Relaxed structures: TaMo3S8

In TaMo3S8, every Mo atom was replaced by Nb, W or Re. Each began in the structure of TaMo3S8, and the atoms and the lattice relaxed within its symmetry.

TaMo3S8 (P-6m2), relaxed in optB88-vdW (CP2K):
{"group": "P-6m2", "cell": {"a": 3.243, "c": 24.821}, "sites": [["Mo", "1b", 0, 0, 0.5], ["Mo", "2i", "2/3", "1/3", 0.2505], ["S", "2g", 0, 0, 0.1874], ["S", "2g", 0, 0, 0.3136], ["S", "2i", "2/3", "1/3", 0.0644], ["S", "2i", "2/3", "1/3", 0.4369], ["Ta", "1a", 0, 0, 0]]}

TaNb3S8 (P-6m2), relaxed in r2SCAN+D3(BJ) (VASP):
{"group": "P-6m2", "cell": {"a": 3.328, "c": 24.422}, "sites": [["Nb", "1b", 0, 0, 0.5], ["Nb", "2i", "2/3", "1/3", 0.2505], ["S", "2g", 0, 0, 0.1869], ["S", "2g", 0, 0, 0.314], ["S", "2i", "2/3", "1/3", 0.0635], ["S", "2i", "2/3", "1/3", 0.4365], ["Ta", "1a", 0, 0, 0]]}

TaNb3S8 (P-6m2), relaxed in optB88-vdW (CP2K):
{"group": "P-6m2", "cell": {"a": 3.354, "c": 24.657}, "sites": [["Nb", "1b", 0, 0, 0.5], ["Nb", "2i", "2/3", "1/3", 0.2503], ["S", "2g", 0, 0, 0.1862], ["S", "2g", 0, 0, 0.3142], ["S", "2i", "2/3", "1/3", 0.0634], ["S", "2i", "2/3", "1/3", 0.436], ["Ta", "1a", 0, 0, 0]]}

TaW3S8 (P-6m2), relaxed in r2SCAN+D3(BJ) (VASP):
{"group": "P-6m2", "cell": {"a": 3.207, "c": 24.654}, "sites": [["S", "2g", 0, 0, 0.1875], ["S", "2g", 0, 0, 0.313], ["S", "2i", "2/3", "1/3", 0.0644], ["S", "2i", "2/3", "1/3", 0.4372], ["Ta", "1a", 0, 0, 0], ["W", "1b", 0, 0, 0.5], ["W", "2i", "2/3", "1/3", 0.2503]]}

TaW3S8 (P-6m2), relaxed in optB88-vdW (CP2K):
{"group": "P-6m2", "cell": {"a": 3.232, "c": 24.906}, "sites": [["S", "2g", 0, 0, 0.1875], ["S", "2g", 0, 0, 0.3131], ["S", "2i", "2/3", "1/3", 0.0643], ["S", "2i", "2/3", "1/3", 0.4372], ["Ta", "1a", 0, 0, 0], ["W", "1b", 0, 0, 0.5], ["W", "2i", "2/3", "1/3", 0.2503]]}
